Relaxed structures: IrCoSi2

A uniaxial stress strained IrCoSi2 along [100]. Positive strain is tensile. The atoms and the rest of the lattice relaxed, so that the only stress is the imposed one.

IrCoSi2 (P21), -2% uniaxial strain along [100], relaxed in PBEsol (VASP):
{"group": "P2_1", "cell": {"a": 4.471, "b": 4.623, "c": 4.621, "beta": 90.04}, "sites": [["Co", "2a", 0.0963, 0.3424, 0.8503], ["Ir", "2a", 0.3948, 0.1479, 0.3454], ["Si", "2a", 0.0909, 0.8518, 0.6796], ["Si", "2a", 0.3933, 0.658, 0.1494]]}

IrCoSi2 (P21), -1% uniaxial strain along [100], relaxed in PBEsol (VASP):
{"group": "P2_1", "cell": {"a": 4.516, "b": 4.608, "c": 4.6, "beta": 90.04}, "sites": [["Co", "2a", 0.0948, 0.3433, 0.8495], ["Ir", "2a", 0.3947, 0.1483, 0.3452], ["Si", "2a", 0.0901, 0.8505, 0.6782], ["Si", "2a", 0.3929, 0.6579, 0.1489]]}

IrCoSi2 (P21), +1% uniaxial strain along [100], relaxed in PBEsol (VASP):
{"group": "P2_1", "cell": {"a": 4.558, "b": 4.581, "c": 4.607, "beta": 90.08}, "sites": [["Co", "2a", 0.1517, 0.6548, 0.9084], ["Ir", "2a", 0.3451, 0.3513, 0.3938], ["Si", "2a", 0.1478, 0.8425, 0.392], ["Si", "2a", 0.3247, 0.1514, 0.9118]]}

IrCoSi2 (P21), +2% uniaxial strain along [100], relaxed in PBEsol (VASP):
{"group": "P2_1", "cell": {"a": 4.539, "b": 4.568, "c": 4.653, "beta": 90.1}, "sites": [["Co", "2a", 0.1522, 0.6537, 0.9099], ["Ir", "2a", 0.3453, 0.3514, 0.393], ["Si", "2a", 0.1471, 0.8429, 0.3914], ["Si", "2a", 0.3259, 0.152, 0.9127]]}

IrCoSi2 (P21), +2% uniaxial strain along [100], other dimensions held, relaxed in PBEsol (VASP):
{"group": "P2_1", "cell": {"a": 4.579, "b": 4.594, "c": 4.653, "beta": 90.06}, "sites": [["Co", "2a", 0.1512, 0.6541, 0.9091], ["Ir", "2a", 0.3453, 0.3516, 0.393], ["Si", "2a", 0.1477, 0.8426, 0.3925], ["Si", "2a", 0.3249, 0.1518, 0.9123]]}
